Relaxed structures: Mo3S3SeTe2

One point defect at a time was put into Mo3S3SeTe2: Te-on-S antisite (site 1 of 2); Te-on-S antisite (site 2 of 2). The perfect cell has 36 atoms. Its lattice was held, and the atoms relaxed.

Mo3S3SeTe2 (Cm), relaxed in rVV10:
{"group": "Cm", "cell": {"a": 5.817, "b": 10.054, "c": 6.902, "beta": 104.2}, "sites": [["Mo", "2a", 0.3269, 0, 0.9907], ["Mo", "4b", 0.3316, 0.3355, 0.9881], ["S", "2a", 0.0615, 0, 0.2126], ["S", "4b", 0.4315, 0.1661, 0.7684], ["Se", "2a", 0.4239, 0.5, 0.728], ["Te", "4b", 0.0818, 0.3321, 0.2808]]}

A neutral Te-on-S antisite (site 1 of 2) in Mo3S3SeTe2 (Cm), 36-atom cell, relaxed in r2SCAN+D3(BJ):
36
Lattice="4.6625 4.9479 -6.5748 4.6625 -4.9479 -6.5748 -6.7842 -4.9479 -6.7598" pbc="T T T"
Se 2.461 -4.926 -18.125
Te 3.639 -3.289 -15.112
Te 0.768 -1.657 -15.05
Te 6.499 -1.667 -15.053
S 0.753 -4.955 -14.711
Mo -1.186 -8.268 -13.251
Mo -1.153 -4.947 -13.265
Mo 1.657 -6.578 -13.202
Mo 1.722 -3.379 -13.199
Mo -1.248 -1.626 -13.236
Mo 4.551 -1.628 -13.171
Mo 7.431 -0.001 -13.123
S -2.15 -6.592 -11.817
S -2.171 -3.322 -11.807
S 3.619 -3.318 -11.725
S 6.441 -1.656 -11.682
Se 0.686 -4.975 -11.507
Se 3.609 0.025 -11.479
Te 0.745 -1.618 -11.418
Te -3.909 -3.279 -8.582
Te 1.85 -3.309 -8.474
Te -1.075 -1.661 -8.501
Te 4.695 -1.658 -8.429
Te 4.69 1.659 -8.433
S -1.011 -4.941 -8.105
S 1.83 -0.007 -8.053
Mo -2.901 -4.875 -6.653
Mo -0.101 -3.314 -6.601
Mo -0.076 -0.002 -6.614
Mo 2.743 -1.631 -6.549
Mo 2.739 1.614 -6.546
S -3.948 -3.282 -5.189
S -1.08 -1.643 -5.161
S 1.783 -3.296 -5.102
Se 1.756 -0.014 -4.854
S 0.013 0.005 -1.417

A neutral Te-on-S antisite (site 1 of 2) in Mo3S3SeTe2 (Cm), 36-atom cell, relaxed in rVV10:
36
Lattice="4.7229 5.0268 -6.6063 4.7229 -5.0268 -6.6063 -6.9085 -5.0268 -6.8181" pbc="T T T"
Se 2.45 -5.005 -18.209
Te 3.674 -3.341 -15.224
Te 0.755 -1.684 -15.166
Te 6.579 -1.695 -15.157
S 0.737 -5.036 -14.812
Mo -1.202 -5.025 -13.353
Mo -1.235 -8.401 -13.337
Mo 1.649 -6.683 -13.278
Mo 1.722 -3.438 -13.28
Mo -1.302 -1.652 -13.324
Mo 4.595 -1.654 -13.243
Mo 7.521 -0.002 -13.188
S -2.216 -6.697 -11.887
S -2.237 -3.374 -11.878
S 3.645 -3.37 -11.782
S 6.513 -1.684 -11.733
Se 0.66 -5.054 -11.553
Te 0.728 -1.641 -11.479
Se 3.633 0.026 -11.519
Te -3.985 -3.329 -8.671
Te -1.107 -1.689 -8.57
Te 1.87 -3.362 -8.542
Te 4.758 -1.685 -8.495
Te 4.755 1.686 -8.501
S -1.035 -5.018 -8.168
S 1.847 -0.008 -8.105
Mo -2.959 -4.947 -6.706
Mo -0.092 0 -6.653
Mo -0.116 -3.367 -6.639
Mo 2.772 -1.657 -6.581
Mo 2.769 1.638 -6.58
S -4.03 -3.336 -5.221
S -1.117 -1.668 -5.185
S 1.795 -3.349 -5.118
Se 1.765 -0.014 -4.853
S 0.014 0.006 -1.435

A neutral Te-on-S antisite (site 2 of 2) in Mo3S3SeTe2 (Cm), 36-atom cell, relaxed in r2SCAN+D3(BJ):
36
Lattice="4.6625 4.9479 -6.5748 4.6625 -4.9479 -6.5748 -6.7842 -4.9479 -6.7598" pbc="T T T"
Se 2.493 -4.948 -18.101
Te 3.586 -3.264 -15.082
Te 0.768 -1.645 -15.107
Te 6.494 -1.623 -15.039
S 0.767 -4.948 -14.672
Mo -1.172 -8.273 -13.214
Mo 1.674 -6.584 -13.172
Mo -1.147 -4.948 -13.246
Mo 1.674 -3.311 -13.172
Mo -1.172 -1.622 -13.214
Mo 1.719 0 -13.179
Mo 4.548 -1.631 -13.149
Mo 7.438 0 -13.096
S -2.141 -6.591 -11.791
S -2.141 -3.304 -11.791
S 3.578 -3.297 -11.698
S 0.722 -1.642 -11.726
S 6.444 -1.647 -11.655
Se 0.688 -4.948 -11.489
Se 3.593 0 -11.46
Te -3.895 -3.303 -8.532
Te 1.831 -3.325 -8.464
Te -1.077 -1.684 -8.507
Te 4.736 -1.682 -8.41
Te 1.813 0 -8.429
Te 4.736 1.682 -8.41
S -1.042 -4.948 -8.06
Mo -0.115 -3.317 -6.574
Mo -0.155 0 -6.596
Mo 2.772 -1.674 -6.541
Mo 2.772 1.674 -6.541
S -3.94 -3.306 -5.151
S 1.782 -3.301 -5.08
S -1.084 -1.651 -5.123
Se 1.757 0 -4.926
S 0.031 0 -1.379

A neutral Te-on-S antisite (site 2 of 2) in Mo3S3SeTe2 (Cm), 36-atom cell, relaxed in rVV10:
36
Lattice="4.7229 5.0268 -6.6063 4.7229 -5.0268 -6.6063 -6.9085 -5.0268 -6.8181" pbc="T T T"
Se 2.482 -5.027 -18.183
Te 3.617 -3.314 -15.192
Te 0.754 -1.671 -15.226
Te 6.575 -1.649 -15.142
S 0.753 -5.027 -14.769
Mo -1.221 -8.406 -13.298
Mo -1.195 -5.027 -13.331
Mo -1.221 -1.648 -13.298
Mo 1.717 0 -13.26
Mo 1.671 -6.69 -13.25
Mo 1.671 -3.363 -13.25
Mo 4.593 -1.658 -13.221
Mo 7.528 0 -13.161
S -2.207 -6.696 -11.859
S -2.207 -3.357 -11.859
S 3.603 -3.348 -11.753
S 0.702 -1.667 -11.789
S 6.516 -1.673 -11.704
Se 0.663 -5.027 -11.534
Se 3.619 0 -11.503
Te -3.969 -3.355 -8.619
Te -1.106 -1.712 -8.585
Te 1.852 -3.378 -8.536
Te 4.802 -1.709 -8.475
Te 1.827 0 -8.492
Te 4.802 1.709 -8.475
S -1.07 -5.027 -8.122
Mo -0.13 -3.369 -6.615
Mo 2.802 -1.702 -6.573
Mo -0.177 0 -6.635
Mo 2.802 1.702 -6.573
S -4.021 -3.36 -5.183
S 1.793 -3.353 -5.098
S -1.12 -1.679 -5.147
Se 1.764 0 -4.929
S 0.034 0 -1.394
